CrFePtAu (Pmm2)

CrFePtAu was built from CrFePtNi (Pmm2; itself made from PtMn by substitution) by replacing Ni by Au.

Method
The geometry is from PBEsol (VASP, 500 eV cutoff) under symmetry constraints. Single-point runs followed with all-electron LDA (FLEUR). Values from the machine-learned potential SevenNet-0 and rSCAN (VASP) follow a separate relaxation.

Computing times, on virtual CPUs of a shared Intel Xeon server
Method | k-points | One run
PBEsol (VASP) | 8×8×7 | not given
LDA (FLEUR) | 8×8×7 | 30 min on 8 CPUs
rSCAN (VASP) | 8×8×7 | not given
SevenNet-0 | n/a | under 1 s on 1 CPU
One run is the wall time to compute the 8-atom cell from scratch, at fixed geometry with those k-points, plus any analysis of its bands, orbitals and charges, which differs between methods.

The density of states is a broadened average over interpolated bands, and can be 20% or more from the value at the Fermi level itself. Bulk CrFePtAu was computed with one antiparallel order, which can lower its symmetry. At its relaxed geometry under PBEsol, the parallel order ends about 250 meV per magnetic atom higher, and no other order was tried.

Structure
{"space_group": "Pmm2 (No. 25)", "abc_angstrom": [2.742, 3.809, 5.422], "angles": [90, 90, 90], "sites": [["Cr", "1a", 0, 0, 0.9853], ["Fe", "1a", 0, 0, 0.5176], ["Au", "1d", 0.5, 0.5, 0.2513], ["Pt", "1d", 0.5, 0.5, 0.7458]]}

Properties
Property | PBEsol | SevenNet-0 | rSCAN | LDA
Formation energy (eV/atom) | −0.020 | −0.032 | −0.169 | n/a
Volume per atom (Å³) | 14.16 | 14.62 | 14.91 | n/a
Density of states within 0.4 eV of E_F (states/eV per atom) | 0.85 | n/a | 0.57 | 0.96

It has no band gap in PBEsol, and the states at the Fermi level are mainly Fe d and Cr d.

Stability
At 0 K, SevenNet-0 finds it unstable, with imaginary vibration at the zone centre (down to 146i cm⁻¹).